Relaxed structures: MgZnAl4O8

In MgZnAl4O8, every Zn atom was replaced by Cu, Cd or Hg. Each began in the structure of MgZnAl4O8, and the atoms and the lattice relaxed within its symmetry.

MgCdAl4O8 (F-43m), held on the lattice of MgZnAl4O8, relaxed in PBEsol (Quantum ESPRESSO):
{"group": "F-43m", "cell": {"a": 8.104}, "sites": [["Al", "16e", 0.1254, 0.1254, 0.1254], ["Cd", "4d", 0.25, 0.25, 0.75], ["Mg", "4b", 0, 0, 0.5], ["O", "16e", 0.1054, 0.1054, 0.8946], ["O", "16e", 0.1384, 0.1384, 0.3616]]}
